Relaxed structures: MgZn2O3

One point defect at a time was put into MgZn2O3: O vacancy (site 3 of 4); Zn vacancy (site 2 of 2). The perfect cell has 48 atoms. Its lattice was held, and the atoms relaxed.

A neutral O vacancy (site 3 of 4) in MgZn2O3 (P-3m1), 48-atom cell, relaxed in r2SCAN:
{"group": "P3m1", "cell": {"a": 6.008, "c": 14.711}, "sites": [["Mg", "1a", 0, 0, 0.9179], ["Mg", "1c", "2/3", "1/3", 0.0822], ["Mg", "3d", 0.1668, 0.3336, 0.082], ["Mg", "3d", 0.501, 0.002, 0.9168], ["O", "1a", 0, 0, 0.1628], ["O", "1b", "1/3", "2/3", 0.5028], ["O", "1b", "1/3", "2/3", 0.9993], ["O", "1c", "2/3", "1/3", 0.3325], ["O", "1c", "2/3", "1/3", 0.8349], ["O", "3d", 0, 0.5, 0.1627], ["O", "3d", 0.1666, 0.3333, 0.8369], ["O", "3d", 0.1668, 0.3337, 0.3322], ["O", "3d", 0.333, 0.1665, 0.5004], ["O", "3d", 0.3335, 0.1667, 0.9996], ["O", "3d", 0.5001, 0.0002, 0.6682], ["Zn", "1a", 0, 0, 0.4154], ["Zn", "1b", "1/3", "2/3", 0.2478], ["Zn", "1b", "1/3", "2/3", 0.7523], ["Zn", "1c", "2/3", "1/3", 0.5835], ["Zn", "3d", 0.0026, 0.5013, 0.417], ["Zn", "3d", 0.1612, 0.3223, 0.587], ["Zn", "3d", 0.3233, 0.1617, 0.7494], ["Zn", "3d", 0.334, 0.167, 0.2481]]}

A neutral O vacancy (site 3 of 4) in MgZn2O3 (P-3m1), 48-atom cell, relaxed in PBEsol:
{"group": "P3m1", "cell": {"a": 6.011, "c": 14.703}, "sites": [["Mg", "1a", 0, 0, 0.9176], ["Mg", "1c", "2/3", "1/3", 0.0824], ["Mg", "3d", 0.1668, 0.3336, 0.0823], ["Mg", "3d", 0.5011, 0.0021, 0.9164], ["O", "1a", 0, 0, 0.1632], ["O", "1b", "1/3", "2/3", 0.5032], ["O", "1b", "1/3", "2/3", 0.9992], ["O", "1c", "2/3", "1/3", 0.3329], ["O", "1c", "2/3", "1/3", 0.8342], ["O", "3d", 0, 0.5, 0.1631], ["O", "3d", 0.1666, 0.3331, 0.8364], ["O", "3d", 0.1669, 0.3337, 0.3324], ["O", "3d", 0.3328, 0.1664, 0.5005], ["O", "3d", 0.3335, 0.1668, 0.9995], ["O", "3d", 0.5001, 0.0002, 0.668], ["Zn", "1a", 0, 0, 0.4154], ["Zn", "1b", "1/3", "2/3", 0.248], ["Zn", "1b", "1/3", "2/3", 0.752], ["Zn", "1c", "2/3", "1/3", 0.5834], ["Zn", "3d", 0.003, 0.5015, 0.4171], ["Zn", "3d", 0.1608, 0.3215, 0.5871], ["Zn", "3d", 0.3228, 0.1614, 0.749], ["Zn", "3d", 0.3341, 0.1671, 0.2484]]}

A neutral O vacancy (site 3 of 4) in MgZn2O3 (P-3m1), 48-atom cell, relaxed in r2SCAN+rVV10:
{"group": "P3m1", "cell": {"a": 5.993, "c": 14.662}, "sites": [["Mg", "1a", 0, 0, 0.9178], ["Mg", "1c", "2/3", "1/3", 0.0822], ["Mg", "3d", 0.1668, 0.3337, 0.082], ["Mg", "3d", 0.501, 0.0021, 0.9166], ["O", "1a", 0, 0, 0.1629], ["O", "1b", "1/3", "2/3", 0.503], ["O", "1b", "1/3", "2/3", 0.9993], ["O", "1c", "2/3", "1/3", 0.3327], ["O", "1c", "2/3", "1/3", 0.8346], ["O", "3d", 0, 0.5, 0.1628], ["O", "3d", 0.1666, 0.3332, 0.8368], ["O", "3d", 0.1669, 0.3337, 0.3323], ["O", "3d", 0.3329, 0.1665, 0.5004], ["O", "3d", 0.3335, 0.1668, 0.9996], ["O", "3d", 0.5001, 0.0001, 0.6681], ["Zn", "1a", 0, 0, 0.4154], ["Zn", "1b", "1/3", "2/3", 0.2479], ["Zn", "1b", "1/3", "2/3", 0.7522], ["Zn", "1c", "2/3", "1/3", 0.5835], ["Zn", "3d", 0.0028, 0.5014, 0.4171], ["Zn", "3d", 0.1609, 0.3218, 0.5871], ["Zn", "3d", 0.3227, 0.1613, 0.7491], ["Zn", "3d", 0.334, 0.167, 0.2482]]}

A neutral Zn vacancy (site 2 of 2) in MgZn2O3 (P-3m1), 48-atom cell, spin-polarized, relaxed in r2SCAN:
{"group": "P3m1", "cell": {"a": 6.008, "c": 14.711}, "sites": [["Mg", "1a", 0, 0, 0.0819], ["Mg", "1b", "1/3", "2/3", 0.916], ["Mg", "3d", 0.0001, 0.5001, 0.082], ["Mg", "3d", 0.3326, 0.1663, 0.9169], ["O", "1a", 0, 0, 0.3327], ["O", "1a", 0, 0, 0.8364], ["O", "1b", "1/3", "2/3", 0.1635], ["O", "1b", "1/3", "2/3", 0.6666], ["O", "1c", "2/3", "1/3", 0], ["O", "1c", "2/3", "1/3", 0.5007], ["O", "3d", 0.0012, 0.5006, 0.8368], ["O", "3d", 0.1665, 0.333, 0.0002], ["O", "3d", 0.1762, 0.3523, 0.4944], ["O", "3d", 0.3337, 0.1669, 0.1635], ["O", "3d", 0.3508, 0.1754, 0.6723], ["O", "3d", 0.5011, 0.0022, 0.3318], ["Zn", "1b", "1/3", "2/3", 0.4135], ["Zn", "1c", "2/3", "1/3", 0.2496], ["Zn", "1c", "2/3", "1/3", 0.7543], ["Zn", "3d", 0.0002, 0.5001, 0.5846], ["Zn", "3d", 0.1626, 0.3252, 0.7469], ["Zn", "3d", 0.166, 0.332, 0.2484], ["Zn", "3d", 0.3247, 0.1623, 0.4225]]}

A neutral Zn vacancy (site 2 of 2) in MgZn2O3 (P-3m1), 48-atom cell, spin-polarized, relaxed in PBEsol:
{"group": "P3m1", "cell": {"a": 6.011, "c": 14.703}, "sites": [["Mg", "1a", 0, 0, 0.0822], ["Mg", "1b", "1/3", "2/3", 0.9157], ["Mg", "3d", 0.0002, 0.5001, 0.0822], ["Mg", "3d", 0.3328, 0.1664, 0.9165], ["O", "1a", 0, 0, 0.3329], ["O", "1a", 0, 0, 0.8359], ["O", "1b", "1/3", "2/3", 0.164], ["O", "1b", "1/3", "2/3", 0.6666], ["O", "1c", "2/3", "1/3", 0.5005], ["O", "1c", "2/3", "1/3", 0], ["O", "3d", 0.0017, 0.5008, 0.8362], ["O", "3d", 0.1665, 0.333, 0.0001], ["O", "3d", 0.176, 0.352, 0.4947], ["O", "3d", 0.3336, 0.1668, 0.164], ["O", "3d", 0.3505, 0.1752, 0.6718], ["O", "3d", 0.5014, 0.0029, 0.332], ["Zn", "1b", "1/3", "2/3", 0.4138], ["Zn", "1c", "2/3", "1/3", 0.2498], ["Zn", "1c", "2/3", "1/3", 0.7538], ["Zn", "3d", 0.0001, 0.5001, 0.5846], ["Zn", "3d", 0.1624, 0.3249, 0.7466], ["Zn", "3d", 0.1661, 0.3322, 0.2488], ["Zn", "3d", 0.3245, 0.1622, 0.4228]]}

A neutral Zn vacancy (site 2 of 2) in MgZn2O3 (P-3m1), 48-atom cell, spin-polarized, relaxed in r2SCAN+rVV10:
{"group": "P3m1", "cell": {"a": 5.993, "c": 14.662}, "sites": [["Mg", "1a", 0, 0, 0.082], ["Mg", "1b", "1/3", "2/3", 0.9159], ["Mg", "3d", 0.0001, 0.5001, 0.0821], ["Mg", "3d", 0.3327, 0.1663, 0.9168], ["O", "1a", 0, 0, 0.3329], ["O", "1a", 0, 0, 0.8362], ["O", "1b", "1/3", "2/3", 0.1637], ["O", "1b", "1/3", "2/3", 0.6668], ["O", "1c", "2/3", "1/3", 0.5004], ["O", "1c", "2/3", "1/3", 0], ["O", "3d", 0.0012, 0.5006, 0.8365], ["O", "3d", 0.1665, 0.333, 0.0001], ["O", "3d", 0.1759, 0.3518, 0.4948], ["O", "3d", 0.3337, 0.1669, 0.1637], ["O", "3d", 0.3502, 0.1751, 0.6717], ["O", "3d", 0.5011, 0.0023, 0.332], ["Zn", "1b", "1/3", "2/3", 0.4137], ["Zn", "1c", "2/3", "1/3", 0.2498], ["Zn", "1c", "2/3", "1/3", 0.7541], ["Zn", "3d", 0.0002, 0.5001, 0.5845], ["Zn", "3d", 0.1625, 0.3251, 0.7467], ["Zn", "3d", 0.166, 0.332, 0.2486], ["Zn", "3d", 0.3247, 0.1623, 0.4226]]}
